VMnIr2 (P4/mmm)

The starting structure is a calculated one from the Open Quantum Materials Database.

How was it computed?
We optimised the atoms and lattice with plane-wave PBEsol in VASP, keeping the symmetry. We then ran WC (GPAW) on the result. For comparison we relaxed it with the machine-learned potential MACE-MPA-0.

Computing times, on virtual CPUs of a shared Intel Xeon server
Method | k-points | One run
PBEsol (VASP) | 10×10×10 | not given
WC (GPAW) | 10×10×10 | 4.8 min on 2 CPUs
v2-sregTM (VASP) | 10×10×10 | not given
r2SCAN (VASP) | 10×10×10 | not given
MACE-MPA-0 | n/a | under 1 s on 1 CPU
PBEsol+DMFT (w2dynamics) | 16×16×16 | not given
One run is the wall time to compute the 4-atom cell from scratch, at fixed geometry with those k-points, plus any analysis of its bands, orbitals and charges, which differs between methods. DMFT's k-points and times are for primitive cells, which can have fewer atoms, and one run covers its bands and all the iterations of its loop.

The formation energy's elemental references include antiferromagnetic fcc Mn. The Fermi velocity is from interpolated bands, which at times puts it 10 to 20% too low. The density of states is a broadened average over interpolated bands, and can be 20% or more from the value at the Fermi level itself. Bulk VMnIr2 was computed with parallel spins. At its relaxed geometry under PBEsol, the lower of two antiparallel starts ends about 35 meV per magnetic atom higher, and no other order was tried.

Where are the atoms?
The crystal is tetragonal (P4/mmm). Its primitive cell in fractional coordinates:
a, b, c = 3.782, 3.782, 3.647 Å; α, β, γ = 90°, 90°, 90°
V 0 0 0
Mn 0.5 0.5 0
Ir 0 0.5 0.5
Ir 0.5 0 0.5

What does the calculation predict?
Property | Method and value
Formation energy (eV/atom) | MACE-MPA-0 gives −0.446
Spin moment per atom (μB) | WC gives 0.38
Volume per atom (Å³) | MACE-MPA-0 gives 13.69
Bulk modulus (GPa) | MACE-MPA-0 gives 238
Density of states at E_F (states/eV per atom) | WC gives 0.80
Mean Fermi velocity (10⁵ m/s) | WC gives 4.3

RPA@PBEsol in the program VASP has no result, as its orbitals don't keep the cell's spin state. Dynamical mean-field theory (PBEsol+DMFT in w2dynamics; U = 6 eV and J = 0.76 eV on Mn d; U = 4.9 eV and J = 0.64 eV on V d) describes the paramagnet at 600 K. Such results depend on U and J. The paramagnet is a metal whose quasiparticles are damped, so its mass enhancement is rough. It has a mass enhancement of 2.7 and unscreened d moments of up to 1.6 μB.

What is known of its stability?
At 0 K, PBEsol finds no imaginary vibration at the zone centre.